Relaxed structures: K2TiTeO6

In K2TiTeO6, every K atom was replaced by Li, Na or Cs. Each began in the structure of K2TiTeO6, and the atoms and the lattice relaxed within its symmetry.

K2TiTeO6 (Fm-3m), relaxed in PBEsol (VASP):
{"group": "Fm-3m", "cell": {"a": 7.819}, "sites": [["K", "8c", 0.25, 0.25, 0.25], ["O", "24e", 0, 0, 0.2519], ["Te", "4b", 0, 0, 0.5], ["Ti", "4a", 0, 0, 0]]}

K2TiTeO6 (Fm-3m), relaxed in mBEEF (VASP):
{"group": "Fm-3m", "cell": {"a": 7.842}, "sites": [["K", "8c", 0.25, 0.25, 0.25], ["O", "24e", 0, 0, 0.2534], ["Te", "4b", 0, 0, 0.5], ["Ti", "4a", 0, 0, 0]]}

K2TiTeO6 (Fm-3m), relaxed in HSE06 (VASP):
{"group": "Fm-3m", "cell": {"a": 7.789}, "sites": [["K", "8c", 0.25, 0.25, 0.25], ["O", "24e", 0, 0, 0.2533], ["Te", "4b", 0, 0, 0.5], ["Ti", "4a", 0, 0, 0]]}

Li2TiTeO6 (Fm-3m), unstable to distortion according to a learned potential, relaxed in PBEsol (VASP):
{"group": "Fm-3m", "cell": {"a": 7.644}, "sites": [["Li", "8c", 0.25, 0.25, 0.25], ["O", "24e", 0, 0, 0.2514], ["Te", "4b", 0, 0, 0.5], ["Ti", "4a", 0, 0, 0]]}

Li2TiTeO6 (Fm-3m), unstable to distortion according to a learned potential, relaxed in mBEEF (VASP):
{"group": "Fm-3m", "cell": {"a": 7.615}, "sites": [["Li", "8c", 0.25, 0.25, 0.25], ["O", "24e", 0, 0, 0.2523], ["Te", "4b", 0, 0, 0.5], ["Ti", "4a", 0, 0, 0]]}

Li2TiTeO6 (Fm-3m), unstable to distortion according to a learned potential, relaxed in HSE06 (VASP):
{"group": "Fm-3m", "cell": {"a": 7.596}, "sites": [["Li", "8c", 0.25, 0.25, 0.25], ["O", "24e", 0, 0, 0.2525], ["Te", "4b", 0, 0, 0.5], ["Ti", "4a", 0, 0, 0]]}

Na2TiTeO6 (Fm-3m), unstable to distortion according to a learned potential, relaxed in PBEsol (VASP):
{"group": "Fm-3m", "cell": {"a": 7.696}, "sites": [["Na", "8c", 0.25, 0.25, 0.25], ["O", "24e", 0, 0, 0.2516], ["Te", "4b", 0, 0, 0.5], ["Ti", "4a", 0, 0, 0]]}

Na2TiTeO6 (Fm-3m), unstable to distortion according to a learned potential, relaxed in mBEEF (VASP):
{"group": "Fm-3m", "cell": {"a": 7.663}, "sites": [["Na", "8c", 0.25, 0.25, 0.25], ["O", "24e", 0, 0, 0.2525], ["Te", "4b", 0, 0, 0.5], ["Ti", "4a", 0, 0, 0]]}

Na2TiTeO6 (Fm-3m), unstable to distortion according to a learned potential, relaxed in HSE06 (VASP):
{"group": "Fm-3m", "cell": {"a": 7.648}, "sites": [["Na", "8c", 0.25, 0.25, 0.25], ["O", "24e", 0, 0, 0.2528], ["Te", "4b", 0, 0, 0.5], ["Ti", "4a", 0, 0, 0]]}

Cs2TiTeO6 (Fm-3m), unstable to distortion according to a learned potential, relaxed in PBEsol (VASP):
{"group": "Fm-3m", "cell": {"a": 8.126}, "sites": [["Cs", "8c", 0.25, 0.25, 0.25], ["O", "24e", 0, 0, 0.253], ["Te", "4b", 0, 0, 0.5], ["Ti", "4a", 0, 0, 0]]}

Cs2TiTeO6 (Fm-3m), unstable to distortion according to a learned potential, relaxed in mBEEF (VASP):
{"group": "Fm-3m", "cell": {"a": 8.202}, "sites": [["Cs", "8c", 0.25, 0.25, 0.25], ["O", "24e", 0, 0, 0.2559], ["Te", "4b", 0, 0, 0.5], ["Ti", "4a", 0, 0, 0]]}

Cs2TiTeO6 (Fm-3m), unstable to distortion according to a learned potential, relaxed in HSE06 (VASP):
{"group": "Fm-3m", "cell": {"a": 8.105}, "sites": [["Cs", "8c", 0.25, 0.25, 0.25], ["O", "24e", 0, 0, 0.2549], ["Te", "4b", 0, 0, 0.5], ["Ti", "4a", 0, 0, 0]]}
